Relaxed structures: Ag5BrI4

Biaxial strain was applied to Ag5BrI4 in the (110) plane. Positive strain is tensile. Indices refer to the conventional cell of the ordered crystal (I4/mmm). On the cubic axes of the simpler crystal in which Br and I aren't told apart, (110) is of the type {100}. The atoms and the rest of the lattice relaxed, so that the only stress is the imposed one.

Ag5BrI4 (I4/mmm), relaxed in optB88-vdW (VASP):
{"group": "I4/mmm", "cell": {"a": 4.301, "c": 30.179}, "sites": [["Ag", "2a", 0, 0, 0], ["Ag", "4e", 0, 0, 0.1997], ["Ag", "4e", 0, 0, 0.404], ["Br", "2b", 0, 0, 0.5], ["I", "4e", 0, 0, 0.0969], ["I", "4e", 0, 0, 0.3014]]}

Ag5BrI4 (I4/mmm), relaxed in r2SCAN+D4 (our DFT code):
{"group": "I4/mmm", "cell": {"a": 4.273, "c": 29.986}, "sites": [["Ag", "2a", 0, 0, 0], ["Ag", "4e", 0, 0, 0.1997], ["Ag", "4e", 0, 0, 0.4042], ["Br", "2b", 0, 0, 0.5], ["I", "4e", 0, 0, 0.0968], ["I", "4e", 0, 0, 0.3014]]}

Ag5BrI4 (I4/mmm), relaxed in AM05 (SIESTA):
{"group": "I4/mmm", "cell": {"a": 4.255, "c": 29.88}, "sites": [["Ag", "2a", 0, 0, 0], ["Ag", "4e", 0, 0, 0.2003], ["Ag", "4e", 0, 0, 0.4044], ["Br", "2b", 0, 0, 0.5], ["I", "4e", 0, 0, 0.0974], ["I", "4e", 0, 0, 0.3015]]}

Ag5BrI4 (I4/mmm), -2% biaxial strain in the (110) plane, relaxed in r2SCAN (our DFT code):
{"group": "Fmmm", "cell": {"a": 5.96, "b": 6.217, "c": 29.567}, "sites": [["Ag", "4a", 0, 0, 0], ["Ag", "8i", 0, 0, 0.1997], ["Ag", "8i", 0, 0, 0.404], ["Br", "4b", 0, 0, 0.5], ["I", "8i", 0, 0, 0.0971], ["I", "8i", 0, 0, 0.3014]]}

Ag5BrI4 (I4/mmm), -2% biaxial strain in the (110) plane, relaxed in PBEsol (our DFT code):
{"group": "Fmmm", "cell": {"a": 5.83, "b": 6.065, "c": 28.899}, "sites": [["Ag", "4a", 0, 0, 0], ["Ag", "8i", 0, 0, 0.1997], ["Ag", "8i", 0, 0, 0.4034], ["Br", "4b", 0, 0, 0.5], ["I", "8i", 0, 0, 0.0973], ["I", "8i", 0, 0, 0.3013]]}

Ag5BrI4 (I4/mmm), -2% biaxial strain in the (110) plane, relaxed in r2SCAN+D4 (our DFT code):
{"group": "Fmmm", "cell": {"a": 5.922, "b": 6.165, "c": 29.387}, "sites": [["Ag", "4a", 0, 0, 0], ["Ag", "8i", 0, 0, 0.1997], ["Ag", "8i", 0, 0, 0.4038], ["Br", "4b", 0, 0, 0.5], ["I", "8i", 0, 0, 0.0972], ["I", "8i", 0, 0, 0.3014]]}

Ag5BrI4 (I4/mmm), -2% biaxial strain in the (110) plane, relaxed in AM05 (SIESTA):
{"group": "Fmmm", "cell": {"a": 5.897, "b": 6.116, "c": 29.279}, "sites": [["Ag", "4a", 0, 0, 0], ["Ag", "8i", 0, 0, 0.2004], ["Ag", "8i", 0, 0, 0.4042], ["Br", "4b", 0, 0, 0.5], ["I", "8i", 0, 0, 0.0978], ["I", "8i", 0, 0, 0.3016]]}

Ag5BrI4 (I4/mmm), -1% biaxial strain in the (110) plane, relaxed in r2SCAN (our DFT code):
{"group": "Fmmm", "cell": {"a": 6.021, "b": 6.147, "c": 29.869}, "sites": [["Ag", "4a", 0, 0, 0], ["Ag", "8i", 0, 0, 0.1997], ["Ag", "8i", 0, 0, 0.4042], ["Br", "4b", 0, 0, 0.5], ["I", "8i", 0, 0, 0.0969], ["I", "8i", 0, 0, 0.3014]]}

Ag5BrI4 (I4/mmm), -1% biaxial strain in the (110) plane, relaxed in PBEsol (our DFT code):
{"group": "Fmmm", "cell": {"a": 5.889, "b": 6.005, "c": 29.193}, "sites": [["Ag", "4a", 0, 0, 0], ["Ag", "8i", 0, 0, 0.1997], ["Ag", "8i", 0, 0, 0.4035], ["Br", "4b", 0, 0, 0.5], ["I", "8i", 0, 0, 0.0971], ["I", "8i", 0, 0, 0.3013]]}

Ag5BrI4 (I4/mmm), -1% biaxial strain in the (110) plane, relaxed in r2SCAN+D4 (our DFT code):
{"group": "Fmmm", "cell": {"a": 5.982, "b": 6.102, "c": 29.687}, "sites": [["Ag", "4a", 0, 0, 0], ["Ag", "8i", 0, 0, 0.1997], ["Ag", "8i", 0, 0, 0.404], ["Br", "4b", 0, 0, 0.5], ["I", "8i", 0, 0, 0.097], ["I", "8i", 0, 0, 0.3014]]}

Ag5BrI4 (I4/mmm), -1% biaxial strain in the (110) plane, relaxed in AM05 (SIESTA):
{"group": "Fmmm", "cell": {"a": 5.958, "b": 6.067, "c": 29.578}, "sites": [["Ag", "4a", 0, 0, 0], ["Ag", "8i", 0, 0, 0.2003], ["Ag", "8i", 0, 0, 0.4043], ["Br", "4b", 0, 0, 0.5], ["I", "8i", 0, 0, 0.0976], ["I", "8i", 0, 0, 0.3016]]}

Ag5BrI4 (I4/mmm), +1% biaxial strain in the (110) plane, relaxed in r2SCAN (our DFT code):
{"group": "Fmmm", "cell": {"a": 6.021, "b": 6.143, "c": 30.472}, "sites": [["Ag", "4a", 0, 0, 0], ["Ag", "8i", 0, 0, 0.1998], ["Ag", "8i", 0, 0, 0.4047], ["Br", "4b", 0, 0, 0.5], ["I", "8i", 0, 0, 0.0965], ["I", "8i", 0, 0, 0.3015]]}

Ag5BrI4 (I4/mmm), +1% biaxial strain in the (110) plane, relaxed in PBEsol (our DFT code):
{"group": "Fmmm", "cell": {"a": 5.895, "b": 6.008, "c": 29.783}, "sites": [["Ag", "4a", 0, 0, 0], ["Ag", "8i", 0, 0, 0.1997], ["Ag", "8i", 0, 0, 0.4038], ["Br", "4b", 0, 0, 0.5], ["I", "8i", 0, 0, 0.0967], ["I", "8i", 0, 0, 0.3013]]}

Ag5BrI4 (I4/mmm), +1% biaxial strain in the (110) plane, relaxed in r2SCAN+D4 (our DFT code):
{"group": "Fmmm", "cell": {"a": 5.986, "b": 6.103, "c": 30.287}, "sites": [["Ag", "4a", 0, 0, 0], ["Ag", "8i", 0, 0, 0.1998], ["Ag", "8i", 0, 0, 0.4045], ["Br", "4b", 0, 0, 0.5], ["I", "8i", 0, 0, 0.0966], ["I", "8i", 0, 0, 0.3015]]}

Ag5BrI4 (I4/mmm), +1% biaxial strain in the (110) plane, relaxed in AM05 (SIESTA):
{"group": "Fmmm", "cell": {"a": 5.973, "b": 6.078, "c": 30.175}, "sites": [["Ag", "4a", 0, 0, 0], ["Ag", "8i", 0, 0, 0.2004], ["Ag", "8i", 0, 0, 0.4046], ["Br", "4b", 0, 0, 0.5], ["I", "8i", 0, 0, 0.0972], ["I", "8i", 0, 0, 0.3015]]}

Ag5BrI4 (I4/mmm), +2% biaxial strain in the (110) plane, relaxed in r2SCAN (our DFT code):
{"group": "Fmmm", "cell": {"a": 5.965, "b": 6.204, "c": 30.774}, "sites": [["Ag", "4a", 0, 0, 0], ["Ag", "8i", 0, 0, 0.1999], ["Ag", "8i", 0, 0, 0.4051], ["Br", "4b", 0, 0, 0.5], ["I", "8i", 0, 0, 0.0962], ["I", "8i", 0, 0, 0.3016]]}

Ag5BrI4 (I4/mmm), +2% biaxial strain in the (110) plane, relaxed in PBEsol (our DFT code):
{"group": "Fmmm", "cell": {"a": 5.845, "b": 6.067, "c": 30.078}, "sites": [["Ag", "4a", 0, 0, 0], ["Ag", "8i", 0, 0, 0.1997], ["Ag", "8i", 0, 0, 0.404], ["Br", "4b", 0, 0, 0.5], ["I", "8i", 0, 0, 0.0965], ["I", "8i", 0, 0, 0.3014]]}

Ag5BrI4 (I4/mmm), +2% biaxial strain in the (110) plane, relaxed in optB88-vdW (VASP):
{"group": "Fmmm", "cell": {"a": 5.974, "b": 6.204, "c": 30.782}, "sites": [["Ag", "4a", 0, 0, 0], ["Ag", "8i", 0, 0, 0.1998], ["Ag", "8i", 0, 0, 0.4045], ["Br", "4b", 0, 0, 0.5], ["I", "8i", 0, 0, 0.0965], ["I", "8i", 0, 0, 0.3014]]}

Ag5BrI4 (I4/mmm), +2% biaxial strain in the (110) plane, relaxed in r2SCAN+D4 (our DFT code):
{"group": "Fmmm", "cell": {"a": 5.934, "b": 6.163, "c": 30.587}, "sites": [["Ag", "4a", 0, 0, 0], ["Ag", "8i", 0, 0, 0.1999], ["Ag", "8i", 0, 0, 0.4048], ["Br", "4b", 0, 0, 0.5], ["I", "8i", 0, 0, 0.0964], ["I", "8i", 0, 0, 0.3015]]}

Ag5BrI4 (I4/mmm), +2% biaxial strain in the (110) plane, relaxed in AM05 (SIESTA):
{"group": "Fmmm", "cell": {"a": 5.928, "b": 6.138, "c": 30.474}, "sites": [["Ag", "4a", 0, 0, 0], ["Ag", "8i", 0, 0, 0.2004], ["Ag", "8i", 0, 0, 0.4048], ["Br", "4b", 0, 0, 0.5], ["I", "8i", 0, 0, 0.097], ["I", "8i", 0, 0, 0.3015]]}

Ag5BrI4 (I4/mmm), +2% biaxial strain in the (110) plane, other dimensions held, relaxed in r2SCAN (our DFT code):
{"group": "Fmmm", "cell": {"a": 6.082, "b": 6.204, "c": 30.774}, "sites": [["Ag", "4a", 0, 0, 0], ["Ag", "8i", 0, 0, 0.2], ["Ag", "8i", 0, 0, 0.4053], ["Br", "4b", 0, 0, 0.5], ["I", "8i", 0, 0, 0.0961], ["I", "8i", 0, 0, 0.3016]]}

Ag5BrI4 (I4/mmm), +2% biaxial strain in the (110) plane, other dimensions held, relaxed in PBEsol (our DFT code):
{"group": "Fmmm", "cell": {"a": 5.948, "b": 6.067, "c": 30.078}, "sites": [["Ag", "4a", 0, 0, 0], ["Ag", "8i", 0, 0, 0.1997], ["Ag", "8i", 0, 0, 0.4042], ["Br", "4b", 0, 0, 0.5], ["I", "8i", 0, 0, 0.0964], ["I", "8i", 0, 0, 0.3014]]}

Ag5BrI4 (I4/mmm), +2% biaxial strain in the (110) plane, other dimensions held, relaxed in r2SCAN+D4 (our DFT code):
{"group": "Fmmm", "cell": {"a": 6.043, "b": 6.163, "c": 30.587}, "sites": [["Ag", "4a", 0, 0, 0], ["Ag", "8i", 0, 0, 0.1999], ["Ag", "8i", 0, 0, 0.405], ["Br", "4b", 0, 0, 0.5], ["I", "8i", 0, 0, 0.0963], ["I", "8i", 0, 0, 0.3015]]}

Ag5BrI4 (I4/mmm), +2% biaxial strain in the (110) plane, other dimensions held, relaxed in AM05 (SIESTA):
{"group": "Fmmm", "cell": {"a": 6.018, "b": 6.138, "c": 30.474}, "sites": [["Ag", "4a", 0, 0, 0], ["Ag", "8i", 0, 0, 0.2003], ["Ag", "8i", 0, 0, 0.4048], ["Br", "4b", 0, 0, 0.5], ["I", "8i", 0, 0, 0.0969], ["I", "8i", 0, 0, 0.3015]]}
